Relaxed structures from a DFT study of interstitial H in LiNbO3 (R3c)

They can include metastable forms and reference structures, such as a clean host or a free molecule. Learned potentials proposed many of the starting structures, and made any amorphous part.

A periodic cell (HLi38Nb38O114, charge -1), relaxed in r2SCAN:
191
Lattice="7.7065 10.3818 4.6279 12.8441 -1.4831 -4.6279 -5.1376 11.8649 -4.6279" pbc="T T T"
Li 7.708 10.385 -9.246
O 8.395 8.96 -7.676
O 6.128 10.498 -7.675
O 8.592 11.692 -7.681
Li 5.139 8.902 -6.916
Li 10.279 8.907 -6.933
Li 7.712 13.35 -6.931
Nb 10.276 5.939 -6.237
Nb 2.571 10.376 -6.227
Nb 7.703 10.382 -6.231
Nb 10.282 14.833 -6.239
O 12.098 2.989 -5.356
O 9.274 4.573 -5.368
O 6.809 5.76 -5.36
O 9.587 7.482 -5.366
O 6.717 9.023 -5.366
O 11.854 9.039 -5.366
O -0.894 10.21 -5.366
O 9.385 10.213 -5.362
O 1.888 11.92 -5.362
O 7.024 11.93 -5.36
O 12.151 11.943 -5.37
O 4.15 13.47 -5.364
O 9.288 13.47 -5.358
O 6.823 14.658 -5.362
O 11.956 14.663 -5.356
O 9.594 16.375 -5.364
O 11.855 17.922 -5.36
O 11.934 5.775 -5.343
O 4.446 7.474 -5.337
O 1.584 9.017 -5.339
O 4.245 10.198 -5.347
Li 10.251 2.966 -4.614
Li 7.706 7.423 -4.62
Li 12.847 7.446 -4.64
Li -0.001 11.866 -4.62
Li 5.143 11.865 -4.617
Li 10.276 11.869 -4.618
Li 7.711 16.317 -4.615
Li 12.846 16.321 -4.614
Li 2.569 7.42 -4.52
Nb 12.853 4.436 -3.952
Nb 10.276 -0.004 -3.924
Nb 7.704 4.447 -3.923
Nb 0.015 8.893 -3.893
Nb 5.123 8.895 -3.891
Nb 10.28 8.907 -3.926
Nb -2.575 13.352 -3.926
Nb 2.576 13.351 -3.923
Nb 7.712 13.353 -3.921
Nb 12.84 13.355 -3.923
Nb 10.277 17.8 -3.928
Nb 15.411 17.803 -3.92
O 11.16 4.245 -3.065
O 8.407 5.987 -3.056
O 6.162 7.534 -3.064
O 10.966 10.447 -3.053
O 0.673 10.472 -3.064
O 16.078 10.463 -3.064
O 0.891 13.189 -3.057
O 1.021 16.444 -3.064
O 8.599 -0.184 -3.042
O 5.829 1.537 -3.049
O 10.961 1.529 -3.041
O 3.562 3.077 -3.047
O 8.694 3.081 -3.049
O 13.847 3.089 -3.046
O 6.027 4.276 -3.047
O 3.227 5.961 -2.979
O 13.482 5.967 -3.025
O 11.265 7.544 -3.045
O 0.98 7.578 -2.982
O -1.686 8.729 -3.048
O 3.502 8.717 -2.98
O 8.608 8.727 -3.049
O 13.732 8.716 -3.046
O 5.834 10.449 -3.047
O -1.584 11.995 -3.049
O 3.562 11.984 -3.047
O 8.699 11.985 -3.048
O 13.826 11.994 -3.042
O 6.034 13.182 -3.049
O 11.164 13.178 -3.047
O 16.303 13.182 -3.05
O -1.885 14.886 -3.045
O 3.265 14.89 -3.049
O 8.398 14.894 -3.04
O 13.522 14.896 -3.04
O 6.138 16.442 -3.041
O 11.264 16.438 -3.041
O 16.398 16.436 -3.049
O 3.473 17.629 -3.043
O 8.603 17.625 -3.043
O 13.733 17.626 -3.04
O 10.962 19.336 -3.042
Li 15.408 5.932 -2.356
Li 7.71 1.479 -2.303
Li 0.037 5.928 -2.309
Li 10.291 5.922 -2.316
Li 5.127 5.967 -2.304
Li 2.549 10.358 -2.307
Li 7.711 10.38 -2.305
Li 12.843 10.382 -2.303
Li 5.144 14.84 -2.303
Li 10.277 14.834 -2.288
Li 15.408 14.836 -2.303
Li 0.007 14.853 -2.316
Li 7.708 19.284 -2.288
Nb -0.018 2.968 -1.612
Nb 5.136 2.966 -1.61
Nb 10.286 2.971 -1.617
Nb 7.718 7.404 -1.612
Nb 12.842 7.417 -1.61
Nb 17.982 7.423 -1.611
Nb 0.008 11.885 -1.612
Nb 5.143 11.868 -1.61
Nb 10.276 11.872 -1.604
Nb 15.412 11.858 -1.617
Nb 2.563 16.325 -1.616
Nb 7.716 16.323 -1.599
Nb 12.837 16.322 -1.598
Nb 5.143 20.765 -1.604
Nb 2.568 7.417 -1.411
O 1.445 5.92 -0.838
O 4.426 7.198 -0.834
O 1.833 9.138 -0.835
O 1.881 0.06 -0.735
O 4.144 1.599 -0.738
O 1.661 2.786 -0.736
O 6.819 2.783 -0.739
O 4.451 4.488 -0.719
O 9.601 4.507 -0.733
O 6.777 6.021 -0.728
O 11.856 6.051 -0.729
O 9.402 7.242 -0.74
O 14.519 7.243 -0.732
O 7.036 8.949 -0.738
O 12.157 8.957 -0.731
O 17.292 8.96 -0.731
O 4.168 10.515 -0.719
O 9.287 10.501 -0.736
O 14.418 10.498 -0.735
O 19.549 10.488 -0.742
O 6.823 11.693 -0.738
O 11.955 11.689 -0.731
O 17.084 11.685 -0.732
O 1.674 11.763 -0.727
O 4.46 13.418 -0.74
O 9.592 13.406 -0.739
O 14.728 13.407 -0.736
O 1.576 14.963 -0.733
O 6.719 14.96 -0.734
O 11.846 14.96 -0.72
O 4.246 16.144 -0.735
O 9.386 16.149 -0.709
O 1.882 17.865 -0.734
O 7.032 17.862 -0.72
O 4.143 19.403 -0.732
O 1.676 20.595 -0.73
Li 2.549 4.445 -0.006
Li 7.724 4.433 0.014
Li 5.155 8.891 -0.009
Li 10.277 8.902 0.01
Li 15.412 8.901 0.013
Li 2.58 13.376 0.014
Li 7.712 13.351 0.008
Li 12.841 13.35 0.01
Li 5.14 17.806 0.011
H 2.566 7.415 0.28
Nb 10.282 5.938 0.705
Nb 5.15 5.951 0.675
Nb 2.552 10.386 0.675
Nb 7.711 10.379 0.702
Nb 12.844 10.381 0.707
Nb 5.137 14.84 0.705
Nb 10.278 14.851 0.735
O 3.506 5.728 1.598
O 5.822 7.483 1.584
O 10.968 7.477 1.582
O 8.702 9.014 1.575
O 13.836 9.016 1.588
O 3.565 9.074 1.597
O 6.036 10.206 1.581
O 11.166 10.209 1.579
O 8.39 11.915 1.58
O 6.118 13.461 1.571
O 8.58 14.629 1.562
O 5.829 16.377 1.582
Li 7.707 7.423 2.325
Li 5.121 11.862 2.311
Li 10.271 11.868 2.323

A periodic cell (HLi38Nb38O114, atomic moments summing to 0.9 μB), relaxed in r2SCAN:
191
Lattice="7.7065 10.3818 4.6279 12.8441 -1.4831 -4.6279 -5.1376 11.8649 -4.6279" pbc="T T T"
O 6.133 10.489 -7.688
O 8.6 11.68 -7.68
O 8.446 8.896 -7.631
Li 7.843 13.413 -7.067
Li 5.133 8.894 -6.932
Li 10.348 8.865 -6.937
Nb 7.788 10.227 -6.36
Nb 10.239 5.934 -6.255
Nb 2.572 10.381 -6.239
Nb 10.279 14.847 -6.248
H 6.363 12.374 -6.133
O 12.158 3.015 -5.353
O 9.28 4.562 -5.352
O 11.949 5.744 -5.37
O 6.819 5.755 -5.356
O 4.451 7.467 -5.359
O 9.598 7.478 -5.359
O 1.578 9.016 -5.371
O 6.699 9.014 -5.37
O 11.854 9.022 -5.372
O -0.883 10.21 -5.358
O 4.239 10.202 -5.352
O 1.891 11.925 -5.366
O 6.887 11.941 -5.42
O 12.157 11.925 -5.365
O 4.158 13.465 -5.356
O 9.244 13.475 -5.401
O 11.946 14.652 -5.362
O 9.588 16.378 -5.364
O 11.851 17.918 -5.364
O 9.395 10.238 -5.323
O 6.801 14.665 -5.341
Li 10.276 2.99 -4.626
Li 2.578 7.422 -4.619
Li 7.711 7.415 -4.613
Li 12.837 7.419 -4.638
Li 0.011 11.866 -4.622
Li 10.265 11.889 -4.631
Li 7.704 16.334 -4.625
Li 12.825 16.304 -4.622
Li 5.07 11.824 -4.495
Nb 12.84 4.486 -3.954
Nb 15.388 17.755 -3.985
Nb 10.266 -0.029 -3.943
Nb 7.713 4.447 -3.924
Nb 0.015 8.905 -3.919
Nb 5.158 8.894 -3.928
Nb 10.274 8.923 -3.931
Nb -2.553 13.345 -3.927
Nb 2.573 13.347 -3.929
Nb 12.851 13.346 -3.927
Nb 7.716 13.388 -3.919
Nb 10.274 17.801 -3.927
O 8.595 -0.184 -3.053
O 13.87 3.125 -3.082
O 13.528 6.006 -3.054
O 1.008 7.538 -3.054
O 3.47 8.719 -3.056
O 8.599 8.714 -3.051
O -1.565 11.979 -3.053
O 8.685 11.985 -3.088
O 0.896 13.173 -3.052
O 11.16 13.173 -3.064
O 3.269 14.882 -3.052
O 1.002 16.43 -3.054
O 11.271 16.442 -3.052
O 16.456 16.405 -3.06
O 5.829 1.543 -3.045
O 11.006 1.454 -2.951
O 3.566 3.087 -3.047
O 8.715 3.075 -3.049
O 11.174 4.246 -3.048
O 6.037 4.268 -3.045
O 3.262 5.985 -3.047
O 8.399 5.983 -3.042
O 6.138 7.529 -3.047
O 11.276 7.551 -3.046
O -1.654 8.715 -3.041
O 13.743 8.729 -3.043
O 0.699 10.445 -3.046
O 5.823 10.441 -3.046
O 10.975 10.446 -3.034
O 16.107 10.439 -3.037
O 3.57 11.985 -3.047
O 13.84 11.988 -3.041
O 6.04 13.172 -3.037
O 16.313 13.167 -3.044
O -1.883 14.889 -3.048
O 8.404 14.899 -3.04
O 13.527 14.887 -3.048
O 6.137 16.437 -3.047
O 3.467 17.624 -3.037
O 8.6 17.623 -3.045
O 13.743 17.625 -3.039
O 10.963 19.339 -3.049
Li 7.714 1.478 -2.312
Li 0.012 5.946 -2.311
Li 5.145 5.93 -2.308
Li 10.29 5.946 -2.316
Li 15.411 5.94 -2.31
Li 2.585 10.381 -2.31
Li 7.714 10.384 -2.323
Li 12.851 10.388 -2.302
Li 0.004 14.833 -2.306
Li 5.152 14.826 -2.306
Li 10.295 14.838 -2.3
Li 15.423 14.83 -2.323
Li 7.714 19.284 -2.305
Nb 0.003 2.974 -1.613
Nb 5.145 2.968 -1.611
Nb 10.266 2.99 -1.607
Nb 2.584 7.427 -1.617
Nb 7.714 7.419 -1.608
Nb 12.835 7.424 -1.616
Nb 17.986 7.401 -1.628
Nb 0.011 11.872 -1.608
Nb 5.148 11.87 -1.595
Nb 10.284 11.871 -1.624
Nb 15.425 11.867 -1.604
Nb 2.581 16.294 -1.618
Nb 7.708 16.329 -1.597
Nb 12.851 16.317 -1.609
Nb 5.148 20.764 -1.607
O 1.579 6.061 -0.75
O 1.881 0.056 -0.731
O 4.15 1.6 -0.736
O 1.677 2.787 -0.73
O 6.821 2.791 -0.731
O 4.456 4.506 -0.733
O 9.582 4.517 -0.725
O 6.72 6.052 -0.736
O 11.848 6.056 -0.737
O 4.256 7.239 -0.733
O 9.387 7.244 -0.725
O 14.516 7.238 -0.735
O 1.892 8.962 -0.734
O 7.029 8.957 -0.733
O 12.163 8.966 -0.73
O 17.308 8.951 -0.734
O 4.151 10.503 -0.731
O 9.281 10.509 -0.749
O 14.425 10.507 -0.732
O 19.554 10.507 -0.741
O 1.686 11.696 -0.729
O 6.827 11.694 -0.73
O 11.945 11.697 -0.726
O 17.097 11.704 -0.708
O 4.454 13.406 -0.731
O 9.594 13.413 -0.747
O 14.731 13.405 -0.732
O 1.573 14.937 -0.741
O 6.721 14.951 -0.738
O 11.853 14.952 -0.738
O 4.258 16.128 -0.738
O 9.385 16.148 -0.728
O 1.871 17.811 -0.714
O 7.017 17.863 -0.727
O 4.149 19.397 -0.747
O 1.684 20.58 -0.738
Li 2.561 4.459 0
Li 7.702 4.456 0.009
Li 5.146 8.903 0.002
Li 10.278 8.911 0.002
Li 15.41 8.894 0
Li 2.578 13.352 0.011
Li 7.717 13.355 0.006
Li 12.847 13.354 0.005
Li 5.136 17.8 0.022
Nb 5.146 5.93 0.698
Nb 10.282 5.94 0.712
Nb 2.572 10.385 0.706
Nb 7.718 10.386 0.7
Nb 12.848 10.384 0.706
Nb 5.148 14.835 0.71
Nb 10.281 14.833 0.701
O 3.473 5.763 1.588
O 5.839 7.471 1.577
O 10.972 7.477 1.586
O 3.565 9.02 1.579
O 8.714 9.024 1.573
O 13.834 9.02 1.582
O 6.043 10.201 1.579
O 11.171 10.211 1.583
O 8.403 11.922 1.581
O 6.138 13.461 1.575
O 8.602 14.654 1.578
O 5.849 16.356 1.586
Li 7.723 7.431 2.282
Li 5.153 11.86 2.313
Li 10.279 11.869 2.317
Li 7.701 10.398 4.551

A periodic cell (HLi16Nb16O48, charge +1), relaxed in HSE06:
81
Lattice="-5.1376 -8.8986 0 -10.2753 0 0 -5.1376 -2.9662 -9.2559" pbc="T T T"
Nb -15.431 -6.002 -8.584
Nb -10.261 -5.926 -8.559
Nb -17.977 -10.383 -8.535
Nb -12.842 -10.419 -8.546
O -14.481 -10.623 -7.669
O -9.341 -10.608 -7.673
O -17.344 -8.865 -7.656
O -14.396 -7.251 -7.674
O -9.23 -7.227 -7.688
O -11.901 -6.209 -7.674
O -14.745 -4.424 -7.666
O -9.657 -4.423 -7.654
O -11.843 -2.803 -7.667
O -6.71 -2.841 -7.685
O -6.747 -6.146 -7.65
O -12.161 -8.978 -7.533
Li -10.118 -8.842 -7.062
Li -12.753 -4.495 -6.986
Li -15.406 -8.921 -6.946
Li -7.74 -4.46 -6.945
Nb -5.069 -3.13 -6.334
H -11.584 -9.878 -6.164
Nb -12.848 -7.404 -6.21
Nb -7.698 -7.414 -6.221
Nb -10.283 -2.955 -6.226
O -11.051 -10.313 -5.477
O -16.048 -10.338 -5.352
O -8.742 -8.719 -5.376
O -13.484 -5.883 -5.353
O -11.312 -4.271 -5.36
O -6.133 -4.284 -5.357
O -13.85 -8.721 -5.339
O -16.35 -7.629 -5.336
O -11.218 -7.611 -5.312
O -8.337 -5.893 -5.349
O -8.658 -3.197 -5.336
O -13.818 -3.144 -5.318
Li -7.719 -10.358 -4.651
Li -10.275 -5.893 -4.659
Li -5.136 -5.945 -4.598
Li -7.796 -1.525 -4.5
Nb -15.412 -8.891 -3.913
Nb -10.268 -8.851 -3.904
Nb -12.833 -4.455 -3.897
Nb -7.713 -4.454 -3.904
O -4.154 -1.311 -3.083
O -11.902 -9.122 -3.042
O -6.777 -9.122 -3.04
O -14.784 -7.381 -3.025
O -9.622 -7.376 -3
O -11.838 -5.755 -3.017
O -6.704 -5.76 -3.037
O -9.345 -4.673 -3.023
O -4.202 -4.677 -3.034
O -12.207 -2.93 -3.027
O -7.079 -2.925 -3.044
O -9.272 -1.31 -3.035
Li -10.265 -2.957 -2.36
Li -5.136 -2.969 -2.354
Li -12.848 -7.418 -2.32
Li -7.667 -7.422 -2.325
Nb -10.256 -5.942 -1.584
Nb -5.138 -5.928 -1.596
Nb -7.701 -1.477 -1.595
Nb -2.57 -1.482 -1.612
O -13.473 -8.855 -0.731
O -8.349 -8.861 -0.733
O -11.272 -7.238 -0.721
O -6.157 -7.242 -0.728
O -13.786 -6.15 -0.707
O -8.641 -6.126 -0.677
O -10.914 -4.406 -0.706
O -5.778 -4.416 -0.722
O -8.716 -2.788 -0.724
O -3.587 -2.792 -0.744
O -11.224 -1.7 -0.711
O -6.077 -1.698 -0.707
Li -15.411 -8.888 -0.095
Li -2.604 -4.46 -0.019
Li -7.687 -4.418 -0.023
Li -5.145 -0.004 -0.004

A periodic cell (HLi16Nb16O48, net moment 1 μB), relaxed in HSE06:
81
Lattice="-5.1376 -8.8986 0 -10.2753 0 0 -5.1376 -2.9662 -9.2559" pbc="T T T"
Nb -17.949 -10.411 -8.586
Nb -15.415 -6.036 -8.627
Nb -10.261 -5.918 -8.555
Nb -12.839 -10.412 -8.546
O -14.481 -10.62 -7.67
O -9.347 -10.629 -7.667
O -14.367 -7.281 -7.686
O -9.255 -7.234 -7.694
O -11.9 -6.195 -7.67
O -11.838 -2.821 -7.668
O -6.716 -2.835 -7.686
O -17.377 -8.889 -7.63
O -6.783 -6.161 -7.626
O -14.786 -4.478 -7.57
O -9.642 -4.423 -7.647
O -12.149 -8.973 -7.541
Li -10.096 -8.863 -7.077
Li -15.413 -8.92 -6.968
Li -12.772 -4.5 -6.978
Li -7.707 -4.466 -6.943
Nb -5.031 -3.11 -6.368
Nb -7.667 -7.388 -6.273
Nb -12.862 -7.398 -6.218
Nb -10.288 -2.956 -6.225
H -11.587 -9.862 -6.137
O -16.058 -10.339 -5.356
O -11.078 -10.309 -5.434
O -8.767 -8.694 -5.368
O -11.307 -4.279 -5.358
O -13.853 -8.728 -5.341
O -16.344 -7.632 -5.334
O -11.237 -7.6 -5.309
O -13.492 -5.884 -5.346
O -8.347 -5.888 -5.332
O -6.161 -4.225 -5.306
O -8.675 -3.182 -5.325
O -13.793 -3.146 -5.311
Li -7.727 -10.336 -4.667
Li -10.267 -5.9 -4.662
Li -5.142 -5.915 -4.618
Li -7.788 -1.533 -4.508
Nb -7.681 -4.477 -3.956
Nb -15.411 -8.883 -3.915
Nb -10.251 -8.861 -3.931
Nb -12.83 -4.449 -3.896
O -4.153 -1.325 -3.086
O -11.901 -9.106 -3.031
O -6.781 -9.122 -3.042
O -14.778 -7.381 -3.022
O -9.629 -7.396 -2.989
O -11.844 -5.761 -3.027
O -6.691 -5.77 -3.033
O -9.345 -4.681 -3.012
O -4.201 -4.672 -3.033
O -12.195 -2.935 -3.02
O -7.115 -2.93 -2.996
O -9.28 -1.305 -3.038
Li -10.241 -2.963 -2.367
Li -5.146 -2.974 -2.364
Li -12.83 -7.422 -2.318
Li -7.671 -7.426 -2.327
Nb -10.226 -5.919 -1.629
Nb -5.144 -5.925 -1.596
Nb -7.67 -1.482 -1.628
Nb -2.571 -1.486 -1.613
O -13.482 -8.852 -0.724
O -8.352 -8.863 -0.737
O -11.29 -7.216 -0.696
O -6.153 -7.249 -0.726
O -13.799 -6.141 -0.703
O -8.629 -6.131 -0.68
O -10.936 -4.427 -0.7
O -5.787 -4.414 -0.722
O -3.586 -2.797 -0.743
O -8.719 -2.743 -0.693
O -11.234 -1.695 -0.707
O -6.06 -1.694 -0.705
Li -15.403 -8.896 -0.097
Li -10.276 -8.878 -0.019
Li -2.595 -4.468 -0.008
Li -7.698 -4.396 -0.04

A periodic cell (HLi16Nb16O48, charge -1), relaxed in HSE06:
81
Lattice="-5.1376 -8.8986 0 -10.2753 0 0 -5.1376 -2.9662 -9.2559" pbc="T T T"
Li -5.141 -2.963 -9.149
Nb -17.99 -10.389 -8.523
Nb -12.833 -10.381 -8.526
Nb -15.414 -5.921 -8.525
Nb -10.274 -5.932 -8.54
O -14.482 -10.587 -7.666
O -17.336 -8.868 -7.66
O -12.222 -8.825 -7.685
O -14.423 -7.251 -7.661
O -9.299 -7.262 -7.667
O -6.8 -6.184 -7.691
O -11.916 -6.125 -7.673
O -9.614 -4.422 -7.668
O -11.807 -2.802 -7.683
O -9.3 -10.606 -7.624
O -14.808 -4.446 -7.619
O -6.721 -2.753 -7.629
Li -15.412 -8.902 -6.962
Li -10.3 -8.949 -6.955
Li -7.651 -4.454 -6.964
Li -12.869 -4.405 -6.951
Nb -12.845 -7.401 -6.232
Nb -7.721 -7.419 -6.231
Nb -10.266 -2.973 -6.231
Nb -5.143 -2.97 -6.031
O -10.966 -10.173 -5.451
O -6.274 -4.418 -5.461
O -13.851 -8.715 -5.351
O -8.701 -8.746 -5.351
O -13.499 -5.895 -5.352
O -13.604 -3.219 -5.444
O -16.038 -10.349 -5.349
O -16.362 -7.634 -5.34
O -11.226 -7.567 -5.336
O -8.395 -5.939 -5.344
O -11.218 -4.302 -5.346
O -8.635 -3.157 -5.342
Li -12.842 -10.349 -4.662
Li -5.163 -5.939 -4.656
Li -12.826 -1.497 -4.658
Li -10.274 -5.932 -4.61
H -5.148 -2.98 -4.333
Nb -15.413 -8.897 -3.915
Nb -10.289 -8.903 -3.941
Nb -7.694 -4.457 -3.94
Nb -12.838 -4.432 -3.939
O -9.655 -7.377 -3.06
O -11.834 -5.753 -3.06
O -9.339 -4.686 -3.069
O -11.921 -9.133 -3.037
O -6.771 -9.108 -3.034
O -14.772 -7.386 -3.028
O -6.687 -5.759 -3.038
O -4.165 -4.701 -3.022
O -12.214 -2.916 -3.034
O -7.123 -2.947 -3.009
O -9.286 -1.311 -3.029
O -4.129 -1.267 -3.019
Li -5.146 -2.974 -2.373
Li -12.822 -7.403 -2.325
Li -7.727 -7.407 -2.32
Li -10.266 -2.994 -2.322
Nb -10.278 -5.933 -1.62
Nb -5.133 -5.939 -1.595
Nb -7.717 -1.479 -1.594
Nb -2.567 -1.474 -1.595
O -11.281 -7.246 -0.752
O -10.908 -4.41 -0.753
O -13.491 -8.868 -0.706
O -8.337 -8.854 -0.715
O -6.13 -7.245 -0.711
O -13.78 -6.151 -0.705
O -8.642 -6.148 -0.747
O -5.767 -4.41 -0.734
O -8.722 -2.789 -0.711
O -3.572 -2.79 -0.729
O -11.22 -1.684 -0.698
O -6.081 -1.695 -0.721
Li -10.28 -8.877 -0.015
Li -12.822 -4.452 -0.017
Li -7.72 -4.461 -0.02

A periodic cell (HLi16Nb16O48, net moment 1 μB), relaxed in HSE06:
81
Lattice="-5.1376 -8.8986 0 -10.2753 0 0 -5.1376 -2.9662 -9.2559" pbc="T T T"
Nb -17.947 -10.377 -8.575
Nb -15.414 -5.984 -8.566
Nb -10.26 -5.919 -8.556
Nb -12.836 -10.414 -8.547
O -14.474 -10.62 -7.671
O -9.324 -10.61 -7.714
O -17.34 -8.865 -7.653
O -14.38 -7.293 -7.685
O -9.245 -7.238 -7.7
O -11.901 -6.194 -7.671
O -6.77 -6.161 -7.658
O -9.64 -4.426 -7.651
O -11.834 -2.805 -7.684
O -6.704 -2.843 -7.696
O -14.746 -4.521 -7.602
O -12.147 -8.972 -7.541
Li -10.111 -8.863 -7.092
Li -15.406 -8.918 -6.969
Li -12.769 -4.479 -6.972
Li -7.694 -4.461 -6.927
Nb -5.039 -3.053 -6.335
Nb -12.864 -7.398 -6.222
Nb -7.704 -7.416 -6.236
Nb -10.289 -2.956 -6.226
H -11.598 -9.839 -6.107
O -16.059 -10.335 -5.357
O -11.125 -10.288 -5.388
O -8.761 -8.735 -5.395
O -13.497 -5.883 -5.352
O -8.368 -5.92 -5.35
O -11.307 -4.281 -5.369
O -13.857 -8.723 -5.34
O -16.36 -7.626 -5.331
O -11.236 -7.603 -5.311
O -6.226 -4.281 -5.314
O -8.688 -3.183 -5.318
O -13.764 -3.129 -5.326
Li -7.723 -10.353 -4.655
Li -10.271 -5.889 -4.64
Li -5.16 -5.901 -4.645
Li -7.8 -1.533 -4.498
Nb -7.642 -4.464 -3.95
Nb -15.412 -8.885 -3.917
Nb -10.283 -8.86 -3.911
Nb -12.84 -4.439 -3.908
O -4.159 -1.314 -3.083
O -11.91 -9.109 -3.011
O -6.782 -9.121 -3.042
O -14.776 -7.385 -3.024
O -9.624 -7.391 -3.015
O -11.847 -5.751 -3.04
O -6.698 -5.783 -3.017
O -9.344 -4.695 -3.037
O -4.208 -4.666 -3.042
O -12.198 -2.93 -3.019
O -7.094 -2.93 -3.006
O -9.281 -1.308 -3.033
Li -10.246 -2.984 -2.362
Li -5.137 -2.964 -2.354
Li -12.827 -7.406 -2.316
Li -7.683 -7.423 -2.32
Nb -10.233 -5.902 -1.621
Nb -5.143 -5.926 -1.603
Nb -7.701 -1.484 -1.598
Nb -2.561 -1.486 -1.614
O -13.482 -8.862 -0.729
O -8.346 -8.862 -0.739
O -11.273 -7.229 -0.748
O -6.145 -7.245 -0.721
O -13.782 -6.138 -0.722
O -8.63 -6.135 -0.686
O -10.924 -4.423 -0.718
O -5.781 -4.417 -0.72
O -8.726 -2.786 -0.717
O -3.588 -2.79 -0.746
O -11.225 -1.697 -0.701
O -6.076 -1.697 -0.701
Li -15.403 -8.884 -0.067
Li -10.28 -8.878 -0.026
Li -2.58 -4.453 -0.018
Li -7.703 -4.416 -0.03

A periodic cell (HLi16Nb16O48, charge +1), relaxed in DD-RSH-CAM:
81
Lattice="-5.1376 -8.8986 0 -10.2753 0 0 -5.1376 -2.9662 -9.2559" pbc="T T T"
Nb -15.43 -6.004 -8.586
Nb -10.261 -5.927 -8.558
Nb -17.977 -10.384 -8.537
Nb -12.84 -10.418 -8.543
O -14.467 -10.638 -7.666
O -9.328 -10.624 -7.67
O -17.37 -8.871 -7.651
O -14.388 -7.232 -7.675
O -9.227 -7.213 -7.687
O -11.886 -6.224 -7.674
O -14.764 -4.43 -7.665
O -9.677 -4.428 -7.652
O -11.835 -2.783 -7.665
O -6.704 -2.82 -7.684
O -6.734 -6.165 -7.649
O -12.181 -8.978 -7.533
Li -10.114 -8.844 -7.074
Li -15.408 -8.92 -6.951
Li -12.746 -4.496 -6.993
Li -7.74 -4.459 -6.951
Nb -5.073 -3.143 -6.341
Nb -12.846 -7.4 -6.212
Nb -7.701 -7.411 -6.221
Nb -10.282 -2.956 -6.225
H -11.563 -9.886 -6.149
O -11.027 -10.323 -5.471
O -16.027 -10.342 -5.351
O -8.753 -8.7 -5.376
O -6.141 -4.264 -5.355
O -11.318 -4.25 -5.358
O -13.859 -8.697 -5.339
O -16.367 -7.648 -5.332
O -11.234 -7.625 -5.306
O -13.461 -5.886 -5.349
O -8.317 -5.895 -5.349
O -13.834 -3.163 -5.319
O -8.673 -3.214 -5.333
Li -7.722 -10.359 -4.655
Li -10.277 -5.89 -4.665
Li -5.136 -5.946 -4.602
Li -7.798 -1.526 -4.504
Nb -15.413 -8.891 -3.91
Nb -10.269 -8.847 -3.898
Nb -12.83 -4.456 -3.895
Nb -7.714 -4.454 -3.905
O -4.147 -1.289 -3.083
O -11.889 -9.137 -3.038
O -6.764 -9.138 -3.038
O -14.807 -7.384 -3.024
O -9.642 -7.378 -2.998
O -11.829 -5.734 -3.014
O -6.697 -5.739 -3.035
O -9.33 -4.69 -3.021
O -4.187 -4.693 -3.034
O -12.231 -2.933 -3.027
O -7.1 -2.927 -3.043
O -9.262 -1.291 -3.037
Li -10.267 -2.954 -2.368
Li -5.135 -2.968 -2.36
Li -12.85 -7.416 -2.323
Li -7.664 -7.422 -2.328
Nb -10.256 -5.943 -1.583
Nb -5.138 -5.927 -1.596
Nb -7.704 -1.476 -1.592
Nb -2.567 -1.483 -1.61
O -13.454 -8.857 -0.729
O -8.327 -8.865 -0.733
O -11.279 -7.217 -0.718
O -6.163 -7.22 -0.725
O -13.801 -6.166 -0.706
O -8.655 -6.141 -0.673
O -10.893 -4.41 -0.704
O -5.758 -4.419 -0.72
O -8.724 -2.766 -0.724
O -3.595 -2.771 -0.741
O -11.238 -1.716 -0.712
O -6.092 -1.715 -0.706
Li -15.413 -8.887 -0.104
Li -2.607 -4.462 -0.024
Li -7.687 -4.41 -0.036
Li -5.143 -0.004 -0.009

A periodic cell (HLi16Nb16O48, net moment 1 μB), relaxed in DD-RSH-CAM:
81
Lattice="-5.1376 -8.8986 0 -10.2753 0 0 -5.1376 -2.9662 -9.2559" pbc="T T T"
Li -7.739 -7.426 -9.232
Nb -15.403 -6.044 -8.649
Nb -17.963 -10.399 -8.546
Nb -12.835 -10.405 -8.543
Nb -10.272 -5.921 -8.549
O -14.471 -10.637 -7.669
O -9.333 -10.634 -7.671
O -14.363 -7.259 -7.682
O -9.274 -7.226 -7.691
O -11.898 -6.19 -7.669
O -11.837 -2.803 -7.664
O -6.711 -2.807 -7.677
O -12.179 -8.957 -7.561
O -17.377 -8.9 -7.645
O -6.828 -6.202 -7.601
O -14.784 -4.426 -7.572
O -9.664 -4.426 -7.648
Li -10.067 -8.861 -7.073
Li -12.761 -4.499 -6.962
Li -7.702 -4.48 -6.952
Li -15.4 -8.917 -6.946
Nb -5.048 -3.152 -6.355
Nb -7.666 -7.339 -6.264
Nb -12.863 -7.389 -6.219
Nb -10.279 -2.955 -6.223
H -11.572 -9.881 -6.117
O -16.033 -10.342 -5.355
O -11.048 -10.318 -5.442
O -8.788 -8.685 -5.39
O -11.315 -4.253 -5.359
O -13.868 -8.698 -5.347
O -16.37 -7.652 -5.323
O -11.261 -7.612 -5.308
O -13.475 -5.876 -5.349
O -8.345 -5.883 -5.317
O -6.162 -4.251 -5.333
O -13.821 -3.156 -5.293
O -8.681 -3.194 -5.322
Li -7.744 -10.325 -4.668
Li -10.274 -5.893 -4.657
Li -5.138 -5.926 -4.599
Li -7.775 -1.528 -4.496
Nb -15.414 -8.885 -3.915
Nb -10.231 -8.848 -3.942
Nb -7.699 -4.458 -3.916
Nb -12.831 -4.446 -3.9
O -4.127 -1.292 -3.085
O -11.871 -9.135 -3.049
O -6.759 -9.141 -3.035
O -14.806 -7.38 -3.024
O -9.638 -7.38 -3.011
O -11.836 -5.751 -3.041
O -6.693 -5.739 -3.028
O -9.328 -4.688 -3.021
O -4.188 -4.691 -3.027
O -12.214 -2.944 -3.015
O -7.1 -2.927 -3.038
O -9.259 -1.286 -3.05
Li -10.237 -2.958 -2.385
Li -5.122 -2.958 -2.357
Li -12.823 -7.444 -2.325
Li -7.672 -7.429 -2.311
Nb -10.268 -5.948 -1.604
Nb -5.136 -5.92 -1.593
Nb -7.68 -1.475 -1.614
Nb -2.567 -1.488 -1.61
O -13.469 -8.861 -0.74
O -8.324 -8.868 -0.736
O -11.3 -7.244 -0.723
O -6.165 -7.222 -0.728
O -13.811 -6.158 -0.694
O -8.667 -6.156 -0.682
O -10.942 -4.457 -0.742
O -5.768 -4.415 -0.721
O -8.685 -2.76 -0.742
O -3.596 -2.773 -0.74
O -11.236 -1.716 -0.709
O -6.07 -1.706 -0.714
Li -15.405 -8.879 -0.111
Li -10.267 -8.887 -0.015
Li -7.696 -4.408 -0.027
